Relaxed structures: CoCuAs4

Films of CoCuAs4 with (110) faces were cut to different thicknesses. Each has the bulk's composition, and bare surfaces. Indices refer to the conventional cell of the ordered crystal (P-1). The in-plane lattice was held at the bulk's, and all atoms relaxed.

The (110) surface of CoCuAs4 (P-1), 5.8 Å film, relaxed in PBE (GPAW):
12
Lattice="6.0798 -0.0008 0 -0.0289 6.0592 0 0 0 16.8219" pbc="T T F"
As 0.424 0.481 6.466
As 5.219 3.433 7.031
Co 1.18 2.475 7.248
As 2.006 4.75 7.222
Cu 4.344 5.627 7.187
As 3.372 1.746 7.361
As 0.425 2.315 9.461
Co 2.616 1.586 9.574
Cu 5.504 4.492 9.634
As 1.762 5.37 9.6
As 4.658 0.627 9.791
As 3.372 3.58 10.356

The (110) surface of CoCuAs4 (P-1), 8.7 Å film, relaxed in PBE (GPAW):
18
Lattice="6.0798 -0.0008 0 -0.0289 6.0592 0 0 0 19.7119" pbc="T T F"
As 0.498 0.428 6.474
As 5.228 3.303 6.794
Cu 4.396 5.545 6.972
As 2.112 4.688 7.098
Co 1.24 2.447 7.266
As 3.466 1.688 7.46
As 0.705 2.368 9.487
As 2.021 5.413 9.457
Co 2.855 1.531 9.856
Cu 5.88 4.56 9.856
As 5.005 0.694 10.225
As 3.66 3.709 10.255
As 2.244 1.374 12.251
Co 4.47 0.615 12.446
As 3.569 4.433 12.614
Cu 1.285 3.577 12.74
As 0.453 5.818 12.918
As 5.212 2.634 13.238

The (110) surface of CoCuAs4 (P-1), 11.6 Å film, relaxed in PBE (GPAW):
24
Lattice="6.0798 -0.0008 0 -0.0289 6.0592 0 0 0 22.6019" pbc="T T F"
As 0.231 0.583 6.694
As 4.985 3.412 6.738
Cu 4.113 5.655 7.068
As 1.826 4.814 7.289
As 3.203 1.794 7.524
Co 0.951 2.578 7.636
Cu 5.641 4.589 8.955
As 1.836 5.519 9.706
Co 2.729 1.661 9.867
As 0.509 2.396 9.859
As 3.616 3.803 10.115
As 4.859 0.603 10.326
As 2.764 1.46 12.276
As 3.978 4.32 12.486
Co 4.894 0.402 12.735
As 1.005 5.728 12.742
As 5.758 2.603 12.895
Cu 1.953 3.533 13.647
Co 0.563 5.545 14.966
As 4.419 0.269 15.078
As 5.768 3.308 15.313
Cu 3.481 2.467 15.534
As 1.312 1.481 15.908
As 2.609 4.71 15.864
